Relaxed structures: Sn6SiO8

In Sn6SiO8, one Sn atom in 12 was replaced by W or Pt. All runs used one cell of 30 atoms, in which the atoms and the lattice relaxed.

Sn6SiO8 (I-4m2), relaxed in SG4 (VASP):
{"group": "I-4m2", "cell": {"a": 7.262, "c": 10.266}, "sites": [["O", "8i", 0, 0.2127, 0.8935], ["O", "8i", 0, 0.314, 0.157], ["Si", "2c", 0, 0.5, 0.25], ["Sn", "4e", 0, 0, 0.2441], ["Sn", "8g", 0.2439, 0.2439, 0]]}

Sn6SiO8 (I-4m2), relaxed in HSE12 (our DFT code):
{"group": "I-4m2", "cell": {"a": 7.321, "c": 10.36}, "sites": [["O", "8i", 0, 0.2057, 0.8972], ["O", "8i", 0, 0.3164, 0.1582], ["Si", "2c", 0, 0.5, 0.25], ["Sn", "4e", 0, 0, 0.24], ["Sn", "8g", 0.2401, 0.2401, 0]]}

W substituting for Sn in Sn6SiO8 (I-4m2), 1 in 12, spin-polarized, relaxed in r2SCAN (our DFT code):
{"group": "Pmm2", "cell": {"a": 7.057, "b": 7.326, "c": 10.434}, "sites": [["O", "2e", 0.2069, 0, 0.0974], ["O", "2e", 0.3023, 0, 0.8254], ["O", "2f", 0.1877, 0.5, 0.3412], ["O", "2f", 0.2856, 0.5, 0.6038], ["O", "2g", 0, 0.2195, 0.8893], ["O", "2g", 0, 0.3158, 0.157], ["O", "2h", 0.5, 0.1852, 0.6507], ["O", "2h", 0.5, 0.2896, 0.3977], ["Si", "1b", 0, 0.5, 0.2493], ["Si", "1c", 0.5, 0, 0.7402], ["Sn", "1a", 0, 0, 0.2404], ["Sn", "1d", 0.5, 0.5, 0.2646], ["Sn", "1d", 0.5, 0.5, 0.7392], ["Sn", "4i", 0.2521, 0.255, 0.5039], ["Sn", "4i", 0.254, 0.2528, 0.0083], ["W", "1a", 0, 0, 0.7926]]}

W substituting for Sn in Sn6SiO8 (I-4m2), 1 in 12, spin-polarized, relaxed in PBEsol (our DFT code):
{"group": "Pmm2", "cell": {"a": 6.995, "b": 7.265, "c": 10.353}, "sites": [["O", "2e", 0.2131, 0, 0.1006], ["O", "2e", 0.2986, 0, 0.8255], ["O", "2f", 0.1891, 0.5, 0.3421], ["O", "2f", 0.2801, 0.5, 0.6055], ["O", "2g", 0, 0.221, 0.885], ["O", "2g", 0, 0.3137, 0.1557], ["O", "2h", 0.5, 0.1873, 0.6504], ["O", "2h", 0.5, 0.2841, 0.3944], ["Si", "1b", 0, 0.5, 0.2487], ["Si", "1c", 0.5, 0, 0.7401], ["Sn", "1a", 0, 0, 0.2438], ["Sn", "1d", 0.5, 0.5, 0.2623], ["Sn", "1d", 0.5, 0.5, 0.7405], ["Sn", "4i", 0.2486, 0.2523, 0.5031], ["Sn", "4i", 0.2603, 0.2557, 0.0101], ["W", "1a", 0, 0, 0.794]]}

Pt substituting for Sn in Sn6SiO8 (I-4m2), 1 in 12, relaxed in r2SCAN (our DFT code):
{"group": "Pmm2", "cell": {"a": 7.259, "b": 7.552, "c": 9.592}, "sites": [["O", "2e", 0.1929, 0, 0.1487], ["O", "2e", 0.312, 0, 0.8394], ["O", "2f", 0.1868, 0.5, 0.3366], ["O", "2f", 0.2918, 0.5, 0.5977], ["O", "2g", 0, 0.1965, 0.8985], ["O", "2g", 0, 0.325, 0.1453], ["O", "2h", 0.5, 0.181, 0.6453], ["O", "2h", 0.5, 0.2943, 0.372], ["Pt", "1a", 0, 0, 0.3056], ["Si", "1b", 0, 0.5, 0.2417], ["Si", "1c", 0.5, 0, 0.7442], ["Sn", "1a", 0, 0, 0.7496], ["Sn", "1d", 0.5, 0.5, 0.2236], ["Sn", "1d", 0.5, 0.5, 0.7455], ["Sn", "4i", 0.2347, 0.225, 0.0222], ["Sn", "4i", 0.2585, 0.2613, 0.4836]]}

Pt substituting for Sn in Sn6SiO8 (I-4m2), 1 in 12, relaxed in PBEsol (our DFT code):
{"group": "Pmm2", "cell": {"a": 7.159, "b": 7.423, "c": 9.621}, "sites": [["O", "2e", 0.1988, 0, 0.1521], ["O", "2e", 0.3102, 0, 0.8404], ["O", "2f", 0.1892, 0.5, 0.3373], ["O", "2f", 0.2838, 0.5, 0.5965], ["O", "2g", 0, 0.2027, 0.8974], ["O", "2g", 0, 0.3208, 0.1468], ["O", "2h", 0.5, 0.1831, 0.644], ["O", "2h", 0.5, 0.2854, 0.3701], ["Pt", "1a", 0, 0, 0.3133], ["Si", "1b", 0, 0.5, 0.2416], ["Si", "1c", 0.5, 0, 0.7439], ["Sn", "1a", 0, 0, 0.75], ["Sn", "1d", 0.5, 0.5, 0.224], ["Sn", "1d", 0.5, 0.5, 0.742], ["Sn", "4i", 0.2391, 0.2263, 0.0226], ["Sn", "4i", 0.2534, 0.2556, 0.4814]]}

Pt substituting for Sn in Sn6SiO8 (I-4m2), 1 in 12, relaxed in SG4 (VASP):
{"group": "Pmm2", "cell": {"a": 7.138, "b": 7.404, "c": 9.595}, "sites": [["O", "2e", 0.2003, 0, 0.1522], ["O", "2e", 0.3098, 0, 0.8405], ["O", "2f", 0.1896, 0.5, 0.3377], ["O", "2f", 0.2825, 0.5, 0.5974], ["O", "2g", 0, 0.2039, 0.8965], ["O", "2g", 0, 0.3202, 0.1468], ["O", "2h", 0.5, 0.1834, 0.6439], ["O", "2h", 0.5, 0.2845, 0.3695], ["Pt", "1a", 0, 0, 0.3153], ["Si", "1b", 0, 0.5, 0.2417], ["Si", "1c", 0.5, 0, 0.7439], ["Sn", "1a", 0, 0, 0.7489], ["Sn", "1d", 0.5, 0.5, 0.2227], ["Sn", "1d", 0.5, 0.5, 0.7432], ["Sn", "4i", 0.2403, 0.2266, 0.0224], ["Sn", "4i", 0.2524, 0.2547, 0.4815]]}

Pt substituting for Sn in Sn6SiO8 (I-4m2), 1 in 12, relaxed in HSE06 (our DFT code):
{"group": "Pmm2", "cell": {"a": 7.292, "b": 7.613, "c": 9.583}, "sites": [["O", "2e", 0.19, 0, 0.1477], ["O", "2e", 0.3127, 0, 0.8387], ["O", "2f", 0.186, 0.5, 0.3365], ["O", "2f", 0.2934, 0.5, 0.5986], ["O", "2g", 0, 0.1943, 0.8987], ["O", "2g", 0, 0.3267, 0.1444], ["O", "2h", 0.5, 0.1799, 0.645], ["O", "2h", 0.5, 0.2974, 0.3734], ["Pt", "1a", 0, 0, 0.3013], ["Si", "1b", 0, 0.5, 0.2415], ["Si", "1c", 0.5, 0, 0.7438], ["Sn", "1a", 0, 0, 0.7498], ["Sn", "1d", 0.5, 0.5, 0.2243], ["Sn", "1d", 0.5, 0.5, 0.7469], ["Sn", "4i", 0.233, 0.2242, 0.0218], ["Sn", "4i", 0.2607, 0.264, 0.4848]]}

Pt substituting for Sn in Sn6SiO8 (I-4m2), 1 in 12, relaxed in HSE12 (our DFT code):
{"group": "Pmm2", "cell": {"a": 7.284, "b": 7.604, "c": 9.551}, "sites": [["O", "2e", 0.1892, 0, 0.1466], ["O", "2e", 0.3127, 0, 0.8387], ["O", "2f", 0.1858, 0.5, 0.3368], ["O", "2f", 0.2943, 0.5, 0.5989], ["O", "2g", 0, 0.1934, 0.8987], ["O", "2g", 0, 0.3269, 0.1444], ["O", "2h", 0.5, 0.1798, 0.645], ["O", "2h", 0.5, 0.2986, 0.374], ["Pt", "1a", 0, 0, 0.3002], ["Si", "1b", 0, 0.5, 0.2417], ["Si", "1c", 0.5, 0, 0.7439], ["Sn", "1a", 0, 0, 0.7496], ["Sn", "1d", 0.5, 0.5, 0.2242], ["Sn", "1d", 0.5, 0.5, 0.7478], ["Sn", "4i", 0.2326, 0.2242, 0.0215], ["Sn", "4i", 0.2613, 0.2647, 0.4852]]}
